Relaxed structures: Mg3Zn2O5

A uniaxial stress strained Mg3Zn2O5 along [0001]. Positive strain is tensile. Indices refer to the conventional cell of the ordered crystal (R-3m). On the cubic axes of the simpler crystal in which Mg and Zn aren't told apart, [0001] is of the type <111>. The atoms and the rest of the lattice relaxed, so that the only stress is the imposed one.

Mg3Zn2O5 (R-3m), -1.5% uniaxial strain along [0001], relaxed in PBE (VASP):
{"group": "R-3m", "cell": {"a": 3.04, "c": 36.543}, "sites": [["Mg", "3b", 0, 0, 0.5], ["Mg", "6c", 0, 0, 0.1007], ["O", "3a", 0, 0, 0], ["O", "6c", 0, 0, 0.1996], ["O", "6c", 0, 0, 0.4019], ["Zn", "6c", 0, 0, 0.2993]]}

Mg3Zn2O5 (R-3m), +1.5% uniaxial strain along [0001], relaxed in PBE (VASP):
{"group": "R-3m", "cell": {"a": 3.021, "c": 37.656}, "sites": [["Mg", "3b", 0, 0, 0.5], ["Mg", "6c", 0, 0, 0.1008], ["O", "3a", 0, 0, 0], ["O", "6c", 0, 0, 0.1996], ["O", "6c", 0, 0, 0.402], ["Zn", "6c", 0, 0, 0.2992]]}

Mg3Zn2O5 (R-3m), +3% uniaxial strain along [0001], relaxed in PBE (VASP):
{"group": "R-3m", "cell": {"a": 3.013, "c": 38.213}, "sites": [["Mg", "3b", 0, 0, 0.5], ["Mg", "6c", 0, 0, 0.1009], ["O", "3a", 0, 0, 0], ["O", "6c", 0, 0, 0.1995], ["O", "6c", 0, 0, 0.4021], ["Zn", "6c", 0, 0, 0.2992]]}

Mg3Zn2O5 (R-3m), +3% uniaxial strain along [0001], other dimensions held, relaxed in PBE (VASP):
{"group": "R-3m", "cell": {"a": 3.03, "c": 38.213}, "sites": [["Mg", "3b", 0, 0, 0.5], ["Mg", "6c", 0, 0, 0.1008], ["O", "3a", 0, 0, 0], ["O", "6c", 0, 0, 0.1996], ["O", "6c", 0, 0, 0.402], ["Zn", "6c", 0, 0, 0.2992]]}
